Hf4NiCu (P4/mmm)

Hf4NiCu was built from Hf4PtCu (P4/mmm) by replacing Pt by Ni.

How was it computed?
r2SCAN: meta-GGA DFT (our DFT code), gave the structure
HSE06: hybrid DFT (our DFT code), relaxed for itself
PBEsol: plane-wave DFT (our DFT code), relaxed for itself
SevenNet-0: machine-learned potential, relaxed for itself

Computing times, on virtual CPUs of a shared AMD EPYC server
Method | k-points | One run
r2SCAN (our DFT code) | 12×12×4 | 68 s on 1 CPU
PBEsol (our DFT code) | 12×12×4 | 36 s on 1 CPU
TPSS (VASP) | 12×12×4 | not given
HSE06 (our DFT code) | 10×10×3 | 41 s on 6 CPUs
SevenNet-0 | n/a | under 1 s on 1 CPU
One run is the wall time to compute the 6-atom cell from scratch, at fixed geometry with those k-points, plus any analysis of its bands, orbitals and charges, which differs between methods.

The properties listed below are for a state with no moment on Ni. HSE06 tends to make a metal's bands too wide and its moments too large, so a GGA is often nearer to measurement. The density of states is a broadened average over interpolated bands, and can be 20% or more from the value at the Fermi level itself.

Where are the atoms?
data_Hf4NiCu
_symmetry_space_group_name_H-M 'P4/mmm'
_symmetry_Int_Tables_number 123
_cell_length_a 3.167
_cell_length_b 3.167
_cell_length_c 10.839
_cell_angle_alpha 90
_cell_angle_beta 90
_cell_angle_gamma 90
loop_
_atom_site_label
_atom_site_fract_x
_atom_site_fract_y
_atom_site_fract_z
Cu1 0.5 0.5 0.5
Hf1 0 0 0.34
Hf2 0.5 0.5 0.1486
Ni1 0 0 0

What is known of its stability?
At 0 K, r2SCAN finds no imaginary vibration at the zone centre, though SevenNet-0 finds it unstable, with imaginary vibration in a supercell of 24 atoms (down to 30i cm⁻¹).

What does the calculation predict?
Property | r2SCAN | HSE06 | PBEsol | SevenNet-0
Formation energy (eV/atom) | −0.218 | −0.194 | −0.238 | −0.232
Volume per atom (Å³) | 18.12 | 18.45 | 17.70 | 18.54
Bulk modulus (GPa) | n/a | 126 | 137 | 121
Density of states at E_F (states/eV per atom) | 0.65 | 0.51 | 0.62 | n/a
Shear modulus (GPa) | n/a | 62 | 61 | 22
Debye temperature from elasticity (K) | n/a | 279 | 275 | 171

It has no band gap in r2SCAN, and the states at the Fermi level are mainly Hf d. It has none in HSE06 either.